Relaxed structures: SiO2

In SiO2, one O atom in 16 was replaced by N or F. All runs used one cell of 24 atoms, in which the atoms and the lattice relaxed.

N substituting for O in SiO2 (P42/mnm), 1 in 16, spin-polarized, relaxed in LDA:
{"group": "Imm2", "cell": {"a": 5.89, "b": 10.685, "c": 5.892}, "sites": [["N", "2a", 0, 0, 0.6978], ["O", "2a", 0, 0, 0.3015], ["O", "2b", 0, 0.5, 0.3058], ["O", "2b", 0, 0.5, 0.6941], ["O", "4d", 0, 0.2504, 0.3053], ["O", "4d", 0, 0.2515, 0.6944], ["O", "8e", 0.1941, 0.3754, 0.9995], ["O", "8e", 0.1952, 0.126, 0.0015], ["Si", "2a", 0, 0, 0.0019], ["Si", "2b", 0, 0.5, 0.9991], ["Si", "4d", 0, 0.1257, 0.4987], ["Si", "4d", 0, 0.2498, 0.9993], ["Si", "4d", 0, 0.3751, 0.5004]]}

N substituting for O in SiO2 (P42/mnm), 1 in 16, spin-polarized, relaxed in r2SCAN+rVV10:
{"group": "Imm2", "cell": {"a": 5.913, "b": 10.715, "c": 5.927}, "sites": [["N", "2a", 0, 0, 0.6976], ["O", "2a", 0, 0, 0.3021], ["O", "2b", 0, 0.5, 0.306], ["O", "2b", 0, 0.5, 0.6939], ["O", "4d", 0, 0.2506, 0.3054], ["O", "4d", 0, 0.2515, 0.694], ["O", "8e", 0.194, 0.3754, 0.9997], ["O", "8e", 0.195, 0.126, 0.0015], ["Si", "2a", 0, 0, 0.0039], ["Si", "2b", 0, 0.5, 0.9988], ["Si", "4d", 0, 0.1264, 0.4977], ["Si", "4d", 0, 0.2498, 0.9988], ["Si", "4d", 0, 0.3751, 0.5006]]}

F substituting for O in SiO2 (P42/mnm), 1 in 16, relaxed in LDA:
{"group": "Imm2", "cell": {"a": 5.909, "b": 10.774, "c": 6.026}, "sites": [["F", "2a", 0, 0, 0.7296], ["O", "2a", 0, 0, 0.3055], ["O", "2b", 0, 0.5, 0.3063], ["O", "2b", 0, 0.5, 0.6915], ["O", "4d", 0, 0.2525, 0.6911], ["O", "4d", 0, 0.2541, 0.3023], ["O", "8e", 0.1941, 0.3758, 0.998], ["O", "8e", 0.1941, 0.1262, 0.0028], ["Si", "2a", 0, 0, 0.0212], ["Si", "2b", 0, 0.5, 0.9984], ["Si", "4d", 0, 0.1329, 0.4855], ["Si", "4d", 0, 0.2503, 0.9933], ["Si", "4d", 0, 0.3767, 0.5]]}

F substituting for O in SiO2 (P42/mnm), 1 in 16, relaxed in r2SCAN+rVV10:
{"group": "Imm2", "cell": {"a": 5.932, "b": 10.759, "c": 6.089}, "sites": [["F", "2a", 0, 0, 0.7408], ["O", "2a", 0, 0, 0.3008], ["O", "2b", 0, 0.5, 0.3072], ["O", "2b", 0, 0.5, 0.6907], ["O", "4d", 0, 0.2513, 0.6903], ["O", "4d", 0, 0.2537, 0.3032], ["O", "8e", 0.1936, 0.376, 0.9974], ["O", "8e", 0.1942, 0.1268, 0.0038], ["Si", "2a", 0, 0, 0.0207], ["Si", "2b", 0, 0.5, 0.9987], ["Si", "4d", 0, 0.132, 0.4831], ["Si", "4d", 0, 0.25, 0.9914], ["Si", "4d", 0, 0.3763, 0.5002]]}
